Relaxed structures: GaAlP2

The amount of Se in GaAlP2 was varied, by putting it in place of one P atom (next to 3 Al and 1 Ga) in cells of 72, 36 and 16 atoms. In each cell the atoms and the lattice relaxed.

Se substituting for P (next to 3 Al and 1 Ga) in GaAlP2 (P3m1), 2.78% Se, relaxed in PBEsol:
{"group": "R3m", "cell": {"a": 11.574, "c": 37.991}, "sites": [["Al", "9b", 0.2158, 0.4316, 0.3624], ["Al", "9b", 0.2214, 0.1107, 0.0282], ["Al", "9b", 0.2214, 0.1107, 0.3613], ["Al", "9b", 0.2218, 0.4436, 0.194], ["Al", "9b", 0.2218, 0.1109, 0.8609], ["Al", "9b", 0.2222, 0.4444, 0.861], ["Ga", "3a", 0, 0, 0.1114], ["Ga", "3a", 0, 0, 0.2779], ["Ga", "3a", 0, 0, 0.4447], ["Ga", "3a", 0, 0, 0.6059], ["Ga", "3a", 0, 0, 0.7778], ["Ga", "3a", 0, 0, 0.9446], ["Ga", "18c", 0.0003, 0.3343, 0.778], ["Ga", "18c", 0.0005, 0.3323, 0.9444], ["P", "3a", 0, 0, 0.0069], ["P", "3a", 0, 0, 0.1737], ["P", "3a", 0, 0, 0.3402], ["P", "3a", 0, 0, 0.5071], ["P", "3a", 0, 0, 0.8401], ["P", "9b", 0.2205, 0.4411, 0.2568], ["P", "9b", 0.2215, 0.1108, 0.9235], ["P", "9b", 0.2218, 0.4436, 0.4241], ["P", "9b", 0.2219, 0.1109, 0.4237], ["P", "9b", 0.2221, 0.1111, 0.2569], ["P", "9b", 0.2222, 0.4444, 0.7572], ["P", "18c", 0.0001, 0.3331, 0.8403], ["P", "18c", 0.0004, 0.3321, 0.0067], ["Se", "3a", 0, 0, 0.6735]]}

Se substituting for P (next to 3 Al and 1 Ga) in GaAlP2 (P3m1), 5.56% Se, relaxed in PBEsol:
{"group": "R3m", "cell": {"a": 11.594, "c": 19.022}, "sites": [["Al", "9b", 0.0992, 0.5496, 0.7198], ["Al", "9b", 0.1106, 0.5553, 0.0559], ["Al", "9b", 0.1106, 0.2213, 0.7212], ["Ga", "3a", 0, 0, 0.2338], ["Ga", "3a", 0, 0, 0.5547], ["Ga", "3a", 0, 0, 0.8884], ["Ga", "18c", 0.0008, 0.3334, 0.5555], ["P", "3a", 0, 0, 0.4298], ["P", "3a", 0, 0, 0.7637], ["P", "9b", 0.1078, 0.5539, 0.9311], ["P", "9b", 0.1109, 0.2218, 0.5968], ["P", "9b", 0.1111, 0.2222, 0.9297], ["P", "18c", 0.0002, 0.3321, 0.7641], ["Se", "3a", 0, 0, 0.0978]]}

Se substituting for P (next to 3 Al and 1 Ga) in GaAlP2 (P3m1), 12.5% Se, relaxed in PBEsol:
16
Lattice="-3.8777 -0.0008 6.3593 3.8777 -0.0008 6.3593 3.8777 6.7083 -0.0008" pbc="T T T"
P 1.922 1.104 2.374
P 3.878 4.494 2.389
Al 0 0.008 3.205
Al 2.046 3.285 3.227
P 0 0.031 5.572
P 1.917 3.336 5.572
Ga 3.878 4.472 6.17
Ga -1.946 1.11 6.358
Ga 1.946 1.11 6.358
Ga 0 4.484 6.36
P 1.956 1.103 8.733
Se 3.878 4.471 8.751
Al 0 0.128 9.586
Al 1.832 3.284 9.587
P 0 0.008 11.932
P 1.961 3.336 11.931
